Relaxed structures: Sn5Ge3O8

Biaxial strain was applied to Sn5Ge3O8 in the (001) plane. Positive strain is tensile. The atoms and the rest of the lattice relaxed, so that the only stress is the imposed one.

Sn5Ge3O8 (P4mm), relaxed in r2SCAN+rVV10 (VASP):
{"group": "P4mm", "cell": {"a": 3.713, "c": 18.395}, "sites": [["Ge", "1a", 0, 0, 0.0717], ["Ge", "1b", 0.5, 0.5, 0.439], ["Ge", "1b", 0.5, 0.5, 0.9479], ["O", "2c", 0, 0.5, 0.1256], ["O", "2c", 0, 0.5, 0.3862], ["O", "2c", 0, 0.5, 0.6328], ["O", "2c", 0, 0.5, 0.8946], ["Sn", "1a", 0, 0, 0.3219], ["Sn", "1a", 0, 0, 0.5683], ["Sn", "1a", 0, 0, 0.8302], ["Sn", "1b", 0.5, 0.5, 0.1895], ["Sn", "1b", 0.5, 0.5, 0.6968]]}

Sn5Ge3O8 (P4mm), relaxed in rev-vdW-DF2 (VASP):
{"group": "P4mm", "cell": {"a": 3.76, "c": 18.739}, "sites": [["Ge", "1a", 0, 0, 0.072], ["Ge", "1b", 0.5, 0.5, 0.4388], ["Ge", "1b", 0.5, 0.5, 0.9477], ["O", "2c", 0, 0.5, 0.1253], ["O", "2c", 0, 0.5, 0.3864], ["O", "2c", 0, 0.5, 0.6325], ["O", "2c", 0, 0.5, 0.8948], ["Sn", "1a", 0, 0, 0.3228], ["Sn", "1a", 0, 0, 0.5687], ["Sn", "1a", 0, 0, 0.8311], ["Sn", "1b", 0.5, 0.5, 0.1886], ["Sn", "1b", 0.5, 0.5, 0.6958]]}

Sn5Ge3O8 (P4mm), -0.75% biaxial strain in the (001) plane, relaxed in r2SCAN+rVV10 (VASP):
{"group": "P4mm", "cell": {"a": 3.685, "c": 18.503}, "sites": [["Ge", "1a", 0, 0, 0.0712], ["Ge", "1b", 0.5, 0.5, 0.4397], ["Ge", "1b", 0.5, 0.5, 0.948], ["O", "2c", 0, 0.5, 0.1252], ["O", "2c", 0, 0.5, 0.3868], ["O", "2c", 0, 0.5, 0.6326], ["O", "2c", 0, 0.5, 0.8945], ["Sn", "1a", 0, 0, 0.3222], ["Sn", "1a", 0, 0, 0.568], ["Sn", "1a", 0, 0, 0.83], ["Sn", "1b", 0.5, 0.5, 0.1893], ["Sn", "1b", 0.5, 0.5, 0.6967]]}

Sn5Ge3O8 (P4mm), -0.75% biaxial strain in the (001) plane, relaxed in rev-vdW-DF2 (VASP):
{"group": "P4mm", "cell": {"a": 3.731, "c": 18.861}, "sites": [["Ge", "1a", 0, 0, 0.0717], ["Ge", "1b", 0.5, 0.5, 0.4392], ["Ge", "1b", 0.5, 0.5, 0.948], ["O", "2c", 0, 0.5, 0.1251], ["O", "2c", 0, 0.5, 0.3867], ["O", "2c", 0, 0.5, 0.6322], ["O", "2c", 0, 0.5, 0.8949], ["Sn", "1a", 0, 0, 0.3229], ["Sn", "1a", 0, 0, 0.5684], ["Sn", "1a", 0, 0, 0.8312], ["Sn", "1b", 0.5, 0.5, 0.1885], ["Sn", "1b", 0.5, 0.5, 0.6956]]}

Sn5Ge3O8 (P4mm), +0.75% biaxial strain in the (001) plane, relaxed in r2SCAN+rVV10 (VASP):
{"group": "P4mm", "cell": {"a": 3.741, "c": 18.294}, "sites": [["Ge", "1a", 0, 0, 0.0721], ["Ge", "1b", 0.5, 0.5, 0.4385], ["Ge", "1b", 0.5, 0.5, 0.9477], ["O", "2c", 0, 0.5, 0.1257], ["O", "2c", 0, 0.5, 0.3859], ["O", "2c", 0, 0.5, 0.6329], ["O", "2c", 0, 0.5, 0.8945], ["Sn", "1a", 0, 0, 0.3218], ["Sn", "1a", 0, 0, 0.5685], ["Sn", "1a", 0, 0, 0.8304], ["Sn", "1b", 0.5, 0.5, 0.1895], ["Sn", "1b", 0.5, 0.5, 0.6967]]}

Sn5Ge3O8 (P4mm), +0.75% biaxial strain in the (001) plane, relaxed in rev-vdW-DF2 (VASP):
{"group": "P4mm", "cell": {"a": 3.788, "c": 18.624}, "sites": [["Ge", "1a", 0, 0, 0.0723], ["Ge", "1b", 0.5, 0.5, 0.4383], ["Ge", "1b", 0.5, 0.5, 0.9475], ["O", "2c", 0, 0.5, 0.1253], ["O", "2c", 0, 0.5, 0.3862], ["O", "2c", 0, 0.5, 0.6327], ["O", "2c", 0, 0.5, 0.8947], ["Sn", "1a", 0, 0, 0.3227], ["Sn", "1a", 0, 0, 0.569], ["Sn", "1a", 0, 0, 0.8313], ["Sn", "1b", 0.5, 0.5, 0.1885], ["Sn", "1b", 0.5, 0.5, 0.6959]]}

Sn5Ge3O8 (P4mm), +1.5% biaxial strain in the (001) plane, relaxed in r2SCAN+rVV10 (VASP):
{"group": "P4mm", "cell": {"a": 3.769, "c": 18.192}, "sites": [["Ge", "1a", 0, 0, 0.0724], ["Ge", "1b", 0.5, 0.5, 0.4381], ["Ge", "1b", 0.5, 0.5, 0.9477], ["O", "2c", 0, 0.5, 0.1257], ["O", "2c", 0, 0.5, 0.3856], ["O", "2c", 0, 0.5, 0.633], ["O", "2c", 0, 0.5, 0.8947], ["Sn", "1a", 0, 0, 0.3217], ["Sn", "1a", 0, 0, 0.5687], ["Sn", "1a", 0, 0, 0.8308], ["Sn", "1b", 0.5, 0.5, 0.1893], ["Sn", "1b", 0.5, 0.5, 0.6967]]}

Sn5Ge3O8 (P4mm), +1.5% biaxial strain in the (001) plane, relaxed in rev-vdW-DF2 (VASP):
{"group": "P4mm", "cell": {"a": 3.816, "c": 18.507}, "sites": [["Ge", "1a", 0, 0, 0.0725], ["Ge", "1b", 0.5, 0.5, 0.4379], ["Ge", "1b", 0.5, 0.5, 0.9473], ["O", "2c", 0, 0.5, 0.1253], ["O", "2c", 0, 0.5, 0.3859], ["O", "2c", 0, 0.5, 0.6329], ["O", "2c", 0, 0.5, 0.8947], ["Sn", "1a", 0, 0, 0.3227], ["Sn", "1a", 0, 0, 0.5693], ["Sn", "1a", 0, 0, 0.8314], ["Sn", "1b", 0.5, 0.5, 0.1883], ["Sn", "1b", 0.5, 0.5, 0.6961]]}

Sn5Ge3O8 (P4mm), +1.5% biaxial strain in the (001) plane, other dimensions held, relaxed in r2SCAN+rVV10 (VASP):
{"group": "P4mm", "cell": {"a": 3.769, "c": 18.396}, "sites": [["Ge", "1a", 0, 0, 0.0729], ["Ge", "1b", 0.5, 0.5, 0.4377], ["Ge", "1b", 0.5, 0.5, 0.9472], ["O", "2c", 0, 0.5, 0.1257], ["O", "2c", 0, 0.5, 0.3857], ["O", "2c", 0, 0.5, 0.6329], ["O", "2c", 0, 0.5, 0.8946], ["Sn", "1a", 0, 0, 0.3224], ["Sn", "1a", 0, 0, 0.5692], ["Sn", "1a", 0, 0, 0.8313], ["Sn", "1b", 0.5, 0.5, 0.1888], ["Sn", "1b", 0.5, 0.5, 0.696]]}

Sn5Ge3O8 (P4mm), +1.5% biaxial strain in the (001) plane, other dimensions held, relaxed in rev-vdW-DF2 (VASP):
{"group": "P4mm", "cell": {"a": 3.816, "c": 18.741}, "sites": [["Ge", "1a", 0, 0, 0.0732], ["Ge", "1b", 0.5, 0.5, 0.4374], ["Ge", "1b", 0.5, 0.5, 0.9467], ["O", "2c", 0, 0.5, 0.1255], ["O", "2c", 0, 0.5, 0.3859], ["O", "2c", 0, 0.5, 0.6328], ["O", "2c", 0, 0.5, 0.8947], ["Sn", "1a", 0, 0, 0.3233], ["Sn", "1a", 0, 0, 0.5699], ["Sn", "1a", 0, 0, 0.832], ["Sn", "1b", 0.5, 0.5, 0.1879], ["Sn", "1b", 0.5, 0.5, 0.6953]]}
